Sn3Hg2PbS6 (P-31m)

This crystal was derived from SnHgS2 (P-3m1) by replacing 33.3% of the Hg by Pb in an ordered pattern.

How was it computed?
Our DFT code relaxed the cell in r2SCAN, with our DFT code's soft PAW datasets, plane waves to 500 eV, Gaussian smearing of 0.1 eV. A copy was also relaxed with the hybrid HSE06 (our DFT code) and PBEsol (our DFT code).

Computing times, on virtual CPUs of a shared AMD EPYC server
Method | k-points | One run
r2SCAN (our DFT code) | 6×6×4 | 69 s on 1 CPU
PBEsol (our DFT code) | 6×6×4 | 30 s on 1 CPU
r2SCAN+rVV10 (our DFT code) | 6×6×4 | 34 s on 1 CPU
HSE06 (our DFT code) | 6×6×4 | 53 s on 8 CPUs
HISS+SOC (our DFT code) | 6×6×4 | 4 min on 16 CPUs
One run is the wall time to compute the 12-atom cell from scratch, at fixed geometry with those k-points, plus any analysis of its bands, orbitals and charges, which differs between methods.

A machine-learned potential finds that this structure, once disturbed, distorts and gains at least 39 meV per atom. The formation energy's elemental references include the S8 molecule. HSE06 tends to make a metal's bands too wide and its moments too large, so a GGA is often nearer to measurement. The density of states is a broadened average over interpolated bands, and can be 20% or more from the value at the Fermi level itself.

Where are the atoms?
data_Sn3Hg2PbS6
_symmetry_space_group_name_H-M 'P-31m'
_symmetry_Int_Tables_number 162
_cell_length_a 6.435
_cell_length_b 6.435
_cell_length_c 8.16
_cell_angle_alpha 90
_cell_angle_beta 90
_cell_angle_gamma 120
loop_
_atom_site_label
_atom_site_fract_x
_atom_site_fract_y
_atom_site_fract_z
S1 0 0.6789 0.3121
Sn1 0 0 0.5
Sn2 0.3333 0.6667 0.5
Pb1 0 0 0
Hg1 0.3333 0.6667 0

What does the calculation predict?
Method | Formation energy (eV/atom) | Volume per atom (Å³) | Bulk modulus (GPa) | Density of states within 0.4 eV of E_F (states/eV per atom)
r2SCAN | −0.339 | 24.38 | n/a | 0.26
HSE06 | −0.248 | 24.40 | 38 | 0.25
PBEsol | −0.305 | 23.23 | 45 | 0.26

It has no band gap in r2SCAN, and the states at the Fermi level are mainly S p and Sn s. It has none in HSE06 or HISS+SOC either. Local-orbital LDA in the program SIESTA has no result, as it relaxes the crystal to another structure.

What is known of its stability?
At 0 K, r2SCAN finds it unstable, with imaginary vibration at the zone centre (down to 43i cm⁻¹).